Relaxed structures: NbWMo4

Films of NbWMo4 with (100) faces were cut to different thicknesses. Each has the bulk's composition, and bare surfaces. Indices refer to the conventional cell of the ordered crystal (Cmm2). The in-plane lattice was held at the bulk's, and all atoms relaxed.

The (100) surface of NbWMo4 (Cmm2), 4.7 Å film, relaxed in r2SCAN:
18
Lattice="13.4864 0 0 0 4.4963 0 0 0 16.1513" pbc="T T F"
Nb 2.434 0 6.549
Mo 4.9 2.248 6.463
W 6.474 0 6.562
Mo 8.798 2.248 6.572
Mo 11.455 0 6.876
Mo 13.182 2.248 6.875
Mo 0.32 0 8.076
Mo 4.514 0 8.076
Mo 8.817 0 8.076
Nb 2.408 2.248 8.076
W 6.78 2.248 8.076
Mo 10.798 2.248 8.076
Mo 11.455 0 9.275
Mo 13.182 2.248 9.276
Nb 2.434 0 9.602
W 6.474 0 9.589
Mo 8.798 2.248 9.579
Mo 4.9 2.248 9.688

The (100) surface of NbWMo4 (Cmm2), 4.7 Å film, relaxed in PBEsol:
18
Lattice="13.3976 0 0 0 4.4657 0 0 0 16.1513" pbc="T T F"
Mo 4.833 2.233 6.479
Nb 2.437 0 6.564
W 6.475 0 6.563
Mo 8.718 2.233 6.581
Mo 11.384 0 6.852
Mo 13.076 2.233 6.854
Mo 0.302 0 8.076
Mo 4.499 0 8.076
Mo 8.775 0 8.076
Nb 2.386 2.233 8.076
W 6.72 2.233 8.076
Mo 10.751 2.233 8.076
Mo 11.384 0 9.299
Mo 13.076 2.233 9.297
Nb 2.437 0 9.588
W 6.475 0 9.588
Mo 8.718 2.233 9.57
Mo 4.833 2.233 9.672

The (100) surface of NbWMo4 (Cmm2), 6.3 Å film, relaxed in r2SCAN:
24
Lattice="13.4864 0 0 0 4.4963 0 0 0 17.727" pbc="T T F"
Nb 2.034 0 6.453
W 6.486 0 6.621
Mo 0.18 2.248 6.63
Mo 4.855 2.248 6.567
Mo 11.257 0 6.698
Mo 8.954 2.248 6.673
Mo 9.038 0 7.974
Mo 13.411 0 8.04
Nb 2.23 2.248 8.049
Mo 11.172 2.248 7.979
Mo 4.493 0 8.062
W 6.808 2.248 8.073
Nb 2.23 0 9.678
W 6.808 0 9.654
Mo 11.172 0 9.748
Mo 4.493 2.248 9.665
Mo 13.411 2.248 9.687
Mo 9.038 2.248 9.753
Mo 11.257 2.248 11.029
Mo 0.18 0 11.097
Mo 8.954 0 11.054
W 6.486 2.248 11.106
Mo 4.855 0 11.16
Nb 2.034 2.248 11.274

The (100) surface of NbWMo4 (Cmm2), 6.3 Å film, relaxed in PBEsol:
24
Lattice="13.3976 0 0 0 4.4657 0 0 0 17.727" pbc="T T F"
Nb 2.032 0 6.476
W 6.461 0 6.625
Mo 4.812 2.233 6.583
Mo 11.191 0 6.708
Mo 0.15 2.233 6.658
Mo 8.894 2.233 6.68
Mo 8.975 0 7.987
Mo 11.105 2.233 7.993
Mo 4.455 0 8.066
Mo 13.322 0 8.052
Nb 2.225 2.233 8.057
W 6.765 2.233 8.084
W 6.765 0 9.643
Nb 2.225 0 9.67
Mo 11.105 0 9.734
Mo 4.455 2.233 9.661
Mo 8.975 2.233 9.74
Mo 13.322 2.233 9.675
Mo 8.894 0 11.047
Mo 11.191 2.233 11.019
Mo 0.15 0 11.069
Mo 4.812 0 11.144
W 6.461 2.233 11.102
Nb 2.032 2.233 11.251

The (100) surface of NbWMo4 (Cmm2), 7.9 Å film, relaxed in r2SCAN:
30
Lattice="13.4864 0 0 0 4.4963 0 0 0 19.3026" pbc="T T F"
Nb 2.486 0 6.478
W 7.023 0 6.626
Mo 11.474 0 6.635
Mo 4.384 2.248 6.619
Mo 8.694 2.248 6.587
Mo 13.128 2.248 6.62
Mo 4.57 0 8.031
Nb 2.255 2.248 8.011
Mo 9.02 0 8.079
Mo 13.463 0 8.058
W 6.737 2.248 8.084
Mo 11.193 2.248 8.07
Nb 2.284 0 9.651
W 6.767 0 9.651
Mo 11.253 0 9.651
Mo 4.491 2.248 9.651
Mo 8.948 2.248 9.651
Mo 13.414 2.248 9.651
Mo 9.02 0 11.224
Mo 13.463 0 11.245
W 6.737 2.248 11.218
Mo 11.193 2.248 11.233
Mo 4.57 0 11.272
Nb 2.255 2.248 11.292
W 7.023 0 12.677
Mo 11.474 0 12.668
Mo 4.384 2.248 12.684
Mo 8.694 2.248 12.716
Mo 13.128 2.248 12.683
Nb 2.486 0 12.825

The (100) surface of NbWMo4 (Cmm2), 7.9 Å film, relaxed in PBEsol:
30
Lattice="13.3976 0 0 0 4.4657 0 0 0 19.3026" pbc="T T F"
Nb 2.411 0 6.509
W 6.967 0 6.638
Mo 4.398 2.233 6.649
Mo 8.655 2.233 6.611
Mo 13.058 2.233 6.642
Mo 11.385 0 6.655
Mo 4.531 0 8.03
Nb 2.238 2.233 8.019
Mo 8.971 0 8.088
Mo 13.387 0 8.067
W 6.683 2.233 8.09
Mo 11.115 2.233 8.081
Nb 2.271 0 9.651
W 6.714 0 9.651
Mo 11.186 0 9.651
Mo 4.458 2.233 9.651
Mo 8.895 2.233 9.651
Mo 13.333 2.233 9.651
Mo 8.971 0 11.215
Mo 13.387 0 11.236
W 6.683 2.233 11.212
Mo 11.115 2.233 11.222
Mo 4.531 0 11.273
Nb 2.238 2.233 11.284
Mo 11.385 0 12.648
W 6.967 0 12.664
Mo 4.398 2.233 12.654
Mo 8.655 2.233 12.692
Mo 13.058 2.233 12.66
Nb 2.411 0 12.794
